Computed properties of VMoSeTe3 (P-3m1)

This crystal was built from WMoSeTe3 (P-3m1; itself made from MoTe2 by substitution) by replacing W by V.

Method
We optimised the atoms and lattice with plane-wave rev-vdW-DF2 in VASP, keeping the symmetry.

Computing times, on virtual CPUs of a shared server
Method | k-points | One run
rev-vdW-DF2 (VASP) | 10×10×1 | 3.4 min on 16 CPUs
One run is the wall time to compute the 12-atom cell from scratch, at fixed geometry with those k-points, plus any analysis of its bands, orbitals and charges, which differs between methods.

The density of states is a broadened average over interpolated bands, and can be 20% or more from the value at the Fermi level itself. The spins were started parallel, and another order may lie lower.

Structure
Trigonal, P-3m1 (No. 164), with a = 3.491 Å, c = 27.209 Å
Se 2d (2/3, 1/3, 0.4439)
Mo 2d (1/3, 2/3, 0.3856)
Te 2d (1/3, 2/3, 0.0621), 2d (1/3, 2/3, 0.1924), 2d (2/3, 1/3, 0.3175)
V 2d (2/3, 1/3, 0.1271)

Properties
Method | Formation energy (eV/atom) | Spin moment per atom (μB) | Volume per atom (Å³) | Density of states within 0.4 eV of E_F (states/eV per atom)
rev-vdW-DF2 | −0.359 | 0.14 | 23.94 | 0.36

It has no band gap in rev-vdW-DF2, and the states at the Fermi level are mainly V d.